Relaxed structures: Mg4Ni3

Biaxial strain was applied to Mg4Ni3 in the (001) plane. Positive strain is tensile. The atoms and the rest of the lattice relaxed, so that the only stress is the imposed one.

Mg4Ni3 (C2/m), -1.5% biaxial strain in the (001) plane, relaxed in PBEsol (VASP):
{"group": "C2/m", "cell": {"a": 9.704, "b": 4.146, "c": 5.998, "beta": 114.63}, "sites": [["Mg", "4i", 0.0235, 0.5, 0.274], ["Mg", "4i", 0.2035, 0, 0.8028], ["Ni", "2a", 0, 0, 0], ["Ni", "4i", 0.2152, 0, 0.3706]]}

Mg4Ni3 (C2/m), -3% biaxial strain in the (001) plane, relaxed in PBEsol (VASP):
{"group": "C2/m", "cell": {"a": 9.557, "b": 4.083, "c": 6.124, "beta": 114.65}, "sites": [["Mg", "4i", 0.0195, 0.5, 0.2758], ["Mg", "4i", 0.2103, 0, 0.8071], ["Ni", "2a", 0, 0, 0], ["Ni", "4i", 0.2141, 0, 0.3753]]}

Mg4Ni3 (C2/m), -4.5% biaxial strain in the (001) plane, relaxed in PBEsol (VASP):
{"group": "C2/m", "cell": {"a": 9.411, "b": 4.02, "c": 6.281, "beta": 114.76}, "sites": [["Mg", "4i", 0.0145, 0.5, 0.2792], ["Mg", "4i", 0.2197, 0, 0.8131], ["Ni", "2a", 0, 0, 0], ["Ni", "4i", 0.2126, 0, 0.3802]]}

Mg4Ni3 (C2/m), -4.5% biaxial strain in the (001) plane, other dimensions held, relaxed in PBEsol (VASP):
{"group": "C2/m", "cell": {"a": 9.408, "b": 4.02, "c": 5.839, "beta": 113.62}, "sites": [["Mg", "4i", 0.0193, 0.5, 0.2755], ["Mg", "4i", 0.2077, 0, 0.8103], ["Ni", "2a", 0, 0, 0], ["Ni", "4i", 0.2168, 0, 0.3709]]}
